Relaxed structures: SrMgZn2

In SrMgZn2, every Zn atom was replaced by Al, Cu or Ga. Each began in the structure of SrMgZn2, and the atoms and the lattice relaxed within its symmetry.

SrMgZn2 (R3m), relaxed in PBEsol (our DFT code):
{"group": "R3m", "cell": {"a": 4.419, "c": 17.494}, "sites": [["Mg", "3a", 0, 0, 0.1932], ["Sr", "3a", 0, 0, 0.0014], ["Zn", "3a", 0, 0, 0.4627], ["Zn", "3a", 0, 0, 0.796]]}

SrMgZn2 (R3m), relaxed in optPBE-vdW (VASP):
{"group": "R3m", "cell": {"a": 4.509, "c": 17.754}, "sites": [["Mg", "3a", 0, 0, 0.1945], ["Sr", "3a", 0, 0, 0.0007], ["Zn", "3a", 0, 0, 0.4619], ["Zn", "3a", 0, 0, 0.7962]]}

SrMgZn2 (R3m), relaxed in r2SCAN+D3(BJ) (our DFT code):
{"group": "R3m", "cell": {"a": 4.428, "c": 17.488}, "sites": [["Mg", "3a", 0, 0, 0.8084], ["Sr", "3a", 0, 0, 0.9998], ["Zn", "3a", 0, 0, 0.203], ["Zn", "3a", 0, 0, 0.5354]]}

SrMgAl2 (R3m), relaxed in PBEsol (our DFT code):
{"group": "R3m", "cell": {"a": 4.53, "c": 17.937}, "sites": [["Al", "3a", 0, 0, 0.4545], ["Al", "3a", 0, 0, 0.7935], ["Mg", "3a", 0, 0, 0.2046], ["Sr", "3a", 0, 0, 0.0008]]}

SrMgAl2 (R3m), relaxed in optPBE-vdW (VASP):
{"group": "R3m", "cell": {"a": 4.545, "c": 18.522}, "sites": [["Al", "3a", 0, 0, 0.4527], ["Al", "3a", 0, 0, 0.795], ["Mg", "3a", 0, 0, 0.2055], ["Sr", "3a", 0, 0, 0.0001]]}

SrMgAl2 (R3m), relaxed in r2SCAN+D3(BJ) (our DFT code):
{"group": "R3m", "cell": {"a": 4.513, "c": 18.267}, "sites": [["Al", "3a", 0, 0, 0.4546], ["Al", "3a", 0, 0, 0.7953], ["Mg", "3a", 0, 0, 0.2033], ["Sr", "3a", 0, 0, 0.0001]]}

SrMgCu2 (R3m), relaxed in PBEsol (our DFT code):
{"group": "R3m", "cell": {"a": 4.258, "c": 17.367}, "sites": [["Cu", "3a", 0, 0, 0.2043], ["Cu", "3a", 0, 0, 0.5385], ["Mg", "3a", 0, 0, 0.8092], ["Sr", "3a", 0, 0, 0.9947]]}

SrMgCu2 (R3m), relaxed in optPBE-vdW (VASP):
{"group": "R3m", "cell": {"a": 4.349, "c": 17.531}, "sites": [["Cu", "3a", 0, 0, 0.2038], ["Cu", "3a", 0, 0, 0.5381], ["Mg", "3a", 0, 0, 0.8087], ["Sr", "3a", 0, 0, 0.9961]]}

SrMgCu2 (R3m), relaxed in r2SCAN+D3(BJ) (our DFT code):
{"group": "R3m", "cell": {"a": 4.283, "c": 17.103}, "sites": [["Cu", "3a", 0, 0, 0.2026], ["Cu", "3a", 0, 0, 0.5358], ["Mg", "3a", 0, 0, 0.8109], ["Sr", "3a", 0, 0, 0.9973]]}

SrMgGa2 (R3m), relaxed in PBEsol (our DFT code):
{"group": "R3m", "cell": {"a": 4.372, "c": 18.423}, "sites": [["Ga", "3a", 0, 0, 0.1958], ["Ga", "3a", 0, 0, 0.5584], ["Mg", "3a", 0, 0, 0.7958], ["Sr", "3a", 0, 0, 0.9967]]}

SrMgGa2 (R3m), relaxed in optPBE-vdW (VASP):
{"group": "R3m", "cell": {"a": 4.471, "c": 18.602}, "sites": [["Ga", "3a", 0, 0, 0.439], ["Ga", "3a", 0, 0, 0.8087], ["Mg", "3a", 0, 0, 0.2038], ["Sr", "3a", 0, 0, 0.0018]]}

SrMgGa2 (R3m), relaxed in r2SCAN+D3(BJ) (our DFT code):
{"group": "R3m", "cell": {"a": 4.358, "c": 18.617}, "sites": [["Ga", "3a", 0, 0, 0.1945], ["Ga", "3a", 0, 0, 0.5578], ["Mg", "3a", 0, 0, 0.7972], ["Sr", "3a", 0, 0, 0.9972]]}

SrMgCu2 (R3m), held on the lattice of SrMgZn2, relaxed in r2SCAN (our DFT code):
{"group": "R3m", "cell": {"a": 4.454, "c": 17.729}, "sites": [["Cu", "3a", 0, 0, 0.4644], ["Cu", "3a", 0, 0, 0.7989], ["Mg", "3a", 0, 0, 0.186], ["Sr", "3a", 0, 0, 0.0041]]}

SrMgCu2 (R3m), held on the lattice of SrMgZn2, relaxed in PBEsol (our DFT code):
{"group": "R3m", "cell": {"a": 4.419, "c": 17.495}, "sites": [["Cu", "3a", 0, 0, 0.2025], ["Cu", "3a", 0, 0, 0.537], ["Mg", "3a", 0, 0, 0.8121], ["Sr", "3a", 0, 0, 0.9951]]}

SrMgCu2 (R3m), held on the lattice of SrMgZn2, relaxed in optPBE-vdW (VASP):
{"group": "R3m", "cell": {"a": 4.509, "c": 17.755}, "sites": [["Cu", "3a", 0, 0, 0.4627], ["Cu", "3a", 0, 0, 0.7975], ["Mg", "3a", 0, 0, 0.1891], ["Sr", "3a", 0, 0, 0.004]]}

SrMgCu2 (R3m), held on the lattice of SrMgZn2, relaxed in r2SCAN+D3(BJ) (our DFT code):
{"group": "R3m", "cell": {"a": 4.427, "c": 17.491}, "sites": [["Cu", "3a", 0, 0, 0.2011], ["Cu", "3a", 0, 0, 0.5352], ["Mg", "3a", 0, 0, 0.8135], ["Sr", "3a", 0, 0, 0.9968]]}
